Relaxed structures: MgHfCuZn

Films of MgHfCuZn with (110) faces were cut to different thicknesses. Each has the bulk's composition, and bare surfaces. The in-plane lattice was held at the bulk's, and all atoms relaxed.

The (110) surface of MgHfCuZn (F-43m), 4.5 Å film, relaxed in r2SCAN:
8
Lattice="6.3893 0 0 0 4.5179 0 0 0 15.2475" pbc="T T F"
Mg 3.211 2.259 6.148
Zn 1.313 0 6.187
Cu 5.085 0 6.45
Hf 6.364 2.259 7.062
Hf 3.169 0 8.185
Cu 1.891 2.259 8.798
Mg 0.016 0 9.1
Zn 4.508 2.259 9.061

The (110) surface of MgHfCuZn (F-43m), 4.5 Å film, relaxed in PBEsol:
8
Lattice="6.357 0 0 0 4.4951 0 0 0 15.2475" pbc="T T F"
Mg 3.204 2.248 6.149
Zn 1.301 0 6.192
Cu 5.06 0 6.452
Hf 6.327 2.248 7.069
Hf 3.149 0 8.178
Cu 1.882 2.248 8.796
Mg 0.025 0 9.099
Zn 4.48 2.248 9.055

The (110) surface of MgHfCuZn (F-43m), 6.7 Å film, relaxed in r2SCAN:
12
Lattice="6.3893 0 0 0 4.5179 0 0 0 17.4951" pbc="T T F"
Zn 1.543 0 6.348
Mg 3.185 2.259 6.343
Hf 0.011 2.259 6.628
Cu 4.877 0 6.688
Mg 0.052 0 8.748
Hf 3.133 0 8.748
Cu 1.651 2.259 8.748
Zn 4.684 2.259 8.748
Cu 4.877 0 10.807
Hf 0.011 2.259 10.867
Zn 1.543 0 11.147
Mg 3.185 2.259 11.152

The (110) surface of MgHfCuZn (F-43m), 6.7 Å film, relaxed in PBEsol:
12
Lattice="6.357 0 0 0 4.4951 0 0 0 17.4951" pbc="T T F"
Mg 3.176 2.248 6.343
Zn 1.534 0 6.367
Hf 0.006 2.248 6.635
Cu 4.851 0 6.696
Mg 0.051 0 8.748
Hf 3.119 0 8.748
Cu 1.64 2.248 8.748
Zn 4.663 2.248 8.748
Cu 4.851 0 10.8
Hf 0.006 2.248 10.86
Zn 1.534 0 11.128
Mg 3.176 2.248 11.152

The (110) surface of MgHfCuZn (F-43m), 9.0 Å film, relaxed in r2SCAN:
16
Lattice="6.3893 0 0 0 4.5179 0 0 0 19.7426" pbc="T T F"
Mg 3.198 2.259 6.335
Zn 1.5 0 6.395
Hf 0.005 2.259 6.586
Cu 4.938 0 6.679
Hf 3.16 0 8.667
Cu 1.573 2.259 8.729
Zn 4.78 2.259 8.714
Mg 0.014 0 8.826
Mg 3.208 2.259 10.916
Zn 1.585 0 11.028
Cu 4.767 0 11.014
Hf 6.355 2.259 11.075
Cu 1.744 2.259 13.064
Hf 3.199 0 13.157
Zn 4.695 2.259 13.347
Mg 0.004 0 13.408

The (110) surface of MgHfCuZn (F-43m), 9.0 Å film, relaxed in PBEsol:
16
Lattice="6.357 0 0 0 4.4951 0 0 0 19.7426" pbc="T T F"
Mg 3.189 2.248 6.346
Zn 1.492 0 6.412
Hf 0.005 2.248 6.602
Cu 4.913 0 6.689
Hf 3.142 0 8.667
Cu 1.559 2.248 8.741
Zn 4.76 2.248 8.726
Mg 0.013 0 8.832
Mg 3.191 2.248 10.911
Zn 1.581 0 11.016
Cu 4.737 0 11.001
Hf 6.32 2.248 11.075
Hf 3.184 0 13.14
Cu 1.734 2.248 13.053
Zn 4.67 2.248 13.331
Mg 0.01 0 13.396
